Relaxed structures: CsRbO

Films of CsRbO with (11-20) faces were cut to different thicknesses. Each has the bulk's composition, and bare surfaces. The in-plane lattice was held at the bulk's, and all atoms relaxed.

CsRbO (R3m), relaxed in r2SCAN (VASP) (doubtful: it relaxed to a cell whose proportions differ from the given one's by over 8%):
{"group": "R3m", "cell": {"a": 4.247, "c": 18.19}, "sites": [["Cs", "3a", 0, 0, 0.0002], ["O", "3a", 0, 0, 0.2526], ["Rb", "3a", 0, 0, 0.5154]]}

CsRbO (R3m), relaxed in LDA (SIESTA) (doubtful: it relaxed to a cell whose proportions differ from the given one's by over 8%):
{"group": "R3m", "cell": {"a": 4.035, "c": 17.759}, "sites": [["Cs", "3a", 0, 0, 0.0025], ["O", "3a", 0, 0, 0.2536], ["Rb", "3a", 0, 0, 0.512]]}

The (11-20) surface of CsRbO (R3m), 4.1 Å film, relaxed in PBEsol (GPAW):
6
Lattice="7.005 -0.0127 0 -2.4323 6.7421 0 0 0 15.0616" pbc="T T F"
Cs -0.802 2.917 6.173
Rb 2.846 0.364 6.254
O 1.049 1.645 7.503
O -0.167 5.016 7.558
Rb 1.63 3.735 8.808
Cs -2.019 6.288 8.888

The (11-20) surface of CsRbO (R3m), 4.1 Å film, relaxed in r2SCAN (VASP):
6
Lattice="6.5361 -0.2486 0 -2.4962 6.9193 0 0 0 15.0616" pbc="T T F"
Cs -0.917 3.061 6.101
Rb 2.718 0.202 6.226
O 0.919 1.629 7.363
O -0.329 5.088 7.699
Rb 1.47 3.662 8.835
Cs -2.165 6.52 8.961

The (11-20) surface of CsRbO (R3m), 4.1 Å film, relaxed in LDA (SIESTA):
6
Lattice="6.363 -0.1814 0 -2.372 6.575 0 0 0 15.0616" pbc="T T F"
Rb 2.671 0.281 6.238
Cs -0.899 2.841 6.19
O 0.919 1.564 7.465
O -0.267 4.851 7.597
Rb 1.485 3.569 8.824
Cs -2.085 6.128 8.872

The (11-20) surface of CsRbO (R3m), 6.2 Å film, relaxed in PBEsol (GPAW):
9
Lattice="7.005 -0.0127 0 -2.4323 6.7421 0 0 0 17.1231" pbc="T T F"
Cs -0.839 3.263 6.359
Rb 0.456 6.735 6.473
O 1.049 1.66 6.762
Rb 2.039 3.344 8.562
O -0.13 5.049 8.562
Cs 4.53 6.651 8.562
O 1.049 1.66 10.361
Rb 0.456 6.735 10.65
Cs -0.839 3.263 10.765

The (11-20) surface of CsRbO (R3m), 6.2 Å film, relaxed in r2SCAN (VASP):
9
Lattice="6.5361 -0.2486 0 -2.4962 6.9193 0 0 0 17.1231" pbc="T T F"
Cs -0.958 3.328 6.282
Rb 2.763 -0.086 6.432
O 0.926 1.645 6.692
Rb 1.876 3.324 8.562
O -0.271 5.13 8.562
Cs 3.884 6.578 8.562
O 0.926 1.645 10.431
Rb 2.763 -0.086 10.691
Cs -0.958 3.328 10.841

The (11-20) surface of CsRbO (R3m), 6.2 Å film, relaxed in LDA (SIESTA):
9
Lattice="6.363 -0.1814 0 -2.372 6.575 0 0 0 17.1231" pbc="T T F"
Cs -0.966 3.123 6.457
Rb 0.349 6.493 6.517
O 0.95 1.603 6.826
Rb 1.939 3.243 8.562
O -0.29 4.86 8.562
Cs 3.819 6.348 8.562
O 0.95 1.603 10.297
Rb 0.349 6.493 10.606
Cs -0.966 3.123 10.666

The (11-20) surface of CsRbO (R3m), 8.2 Å film, relaxed in PBEsol (GPAW):
12
Lattice="7.005 -0.0127 0 -2.4323 6.7421 0 0 0 19.1847" pbc="T T F"
Cs -0.762 3.264 6.245
Rb 2.842 0.083 6.342
O 1.008 1.627 7.067
O -0.107 5.05 8.215
Rb 1.934 3.336 8.803
Cs -2.376 6.603 8.774
Cs -1.16 3.232 10.411
Rb 0.717 6.708 10.382
O 1.109 1.679 10.97
O -0.208 4.998 12.118
Rb 1.626 3.455 12.842
Cs -1.979 6.635 12.939

The (11-20) surface of CsRbO (R3m), 8.2 Å film, relaxed in r2SCAN (VASP):
12
Lattice="6.5361 -0.2486 0 -2.4962 6.9193 0 0 0 19.1847" pbc="T T F"
Cs -0.895 3.366 6.143
Rb 2.764 0.028 6.313
O 0.835 1.594 6.915
O -0.225 5.137 8.213
Rb 1.759 3.287 8.725
Cs 3.993 6.5 8.723
Cs 5.241 3.04 10.462
Rb 0.511 6.747 10.46
O 1.023 1.678 10.971
O -0.413 5.053 12.27
Rb 1.516 3.488 12.871
Cs -2.143 6.826 13.042

The (11-20) surface of CsRbO (R3m), 8.2 Å film, relaxed in LDA (SIESTA):
12
Lattice="6.363 -0.1814 0 -2.372 6.575 0 0 0 19.1847" pbc="T T F"
Rb 2.694 0.075 6.415
Cs -0.922 3.132 6.374
O 0.837 1.533 7.172
O -0.184 4.894 8.23
Rb 1.807 3.218 8.818
Cs 3.954 6.201 8.845
Cs 5.14 2.914 10.34
Rb 2.993 -0.069 10.366
O 1.002 1.606 10.955
O -0.349 4.82 12.012
Rb 1.508 3.363 12.77
Cs -2.108 6.419 12.811

The (11-20) surface of CsRbO (R3m), 10.3 Å film, relaxed in PBEsol (GPAW):
15
Lattice="7.005 -0.0127 0 -2.4323 6.7421 0 0 0 21.2463" pbc="T T F"
Cs -0.822 3.28 6.284
Rb 2.909 0.021 6.433
O 1.039 1.644 6.828
O -0.138 5.03 8.403
Rb 1.99 3.302 8.623
Cs 4.577 6.685 8.612
O 1.078 1.68 10.623
Cs -1.064 3.38 10.623
Rb 0.619 6.588 10.623
Rb 1.99 3.302 12.623
Cs 4.577 6.685 12.634
O -0.138 5.03 12.843
O 1.039 1.644 14.419
Rb 2.909 0.021 14.813
Cs -0.822 3.28 14.962

The (11-20) surface of CsRbO (R3m), 10.3 Å film, relaxed in r2SCAN (VASP):
15
Lattice="6.5361 -0.2486 0 -2.4962 6.9193 0 0 0 21.2463" pbc="T T F"
Cs -0.944 3.354 6.154
Rb 2.789 -0.044 6.357
O 0.888 1.62 6.708
O -0.281 5.109 8.356
Rb 1.828 3.292 8.554
Cs 3.942 6.6 8.575
O 0.998 1.678 10.623
Cs -1.18 3.426 10.623
Rb 0.427 6.67 10.623
Rb 1.828 3.292 12.692
Cs 3.942 6.6 12.671
O -0.281 5.109 12.89
O 0.888 1.62 14.538
Rb 2.789 -0.044 14.889
Cs -0.944 3.354 15.092

The (11-20) surface of CsRbO (R3m), 10.3 Å film, relaxed in LDA (SIESTA):
15
Lattice="6.363 -0.1814 0 -2.372 6.575 0 0 0 21.2463" pbc="T T F"
Rb 2.744 -0.043 6.521
Cs -0.977 3.125 6.461
O 0.922 1.575 6.947
O -0.27 4.853 8.462
Rb 1.883 3.206 8.672
Cs 3.873 6.343 8.679
O 0.972 1.616 10.623
Cs -1.157 3.252 10.623
Rb 0.524 6.38 10.623
Rb 1.883 3.206 12.574
Cs 3.873 6.343 12.567
O -0.27 4.853 12.784
O 0.922 1.575 14.299
Rb 2.744 -0.043 14.725
Cs -0.977 3.125 14.786
